Relaxed structures: TbHg

Films of TbHg with (110) faces were cut to different thicknesses. Each has the bulk's composition, and bare surfaces. The in-plane lattice was held at the bulk's, and all atoms relaxed.

TbHg (Pm-3m), spin-polarized, relaxed in PBEsol (our DFT code):
{"group": "Pm-3m", "cell": {"a": 3.689}, "sites": [["Hg", "1b", 0.5, 0.5, 0.5], ["Tb", "1a", 0, 0, 0]]}

TbHg (Pm-3m), spin-polarized, relaxed in r2SCAN (VASP):
{"group": "Pm-3m", "cell": {"a": 3.712}, "sites": [["Hg", "1b", 0.5, 0.5, 0.5], ["Tb", "1a", 0, 0, 0]]}

The (110) surface of TbHg (Pm-3m), 5.2 Å film, spin-polarized, relaxed in PBEsol (our DFT code):
4
Lattice="3.6894 0 0 0 5.2175 0 0 0 15.611" pbc="T T F"
Tb 0 2.609 6.462
Hg 1.845 0 6.661
Hg 1.845 2.609 8.95
Tb 0 0 9.148

The (110) surface of TbHg (Pm-3m), 5.2 Å film, spin-polarized, relaxed in r2SCAN (VASP):
4
Lattice="3.7277 0 0 0 5.2718 0 0 0 15.611" pbc="T T F"
Tb 0 2.636 6.428
Hg 1.864 0 6.638
Hg 1.864 2.636 8.973
Tb 0 0 9.183

The (110) surface of TbHg (Pm-3m), 10.4 Å film, spin-polarized, relaxed in PBEsol (our DFT code):
8
Lattice="3.6894 0 0 0 5.2175 0 0 0 20.8329" pbc="T T F"
Tb 0 2.609 6.513
Hg 1.845 0 6.64
Hg 1.845 2.609 9.02
Tb 0 0 9.175
Tb 0 2.609 11.658
Hg 1.845 0 11.813
Hg 1.845 2.609 14.193
Tb 0 0 14.32
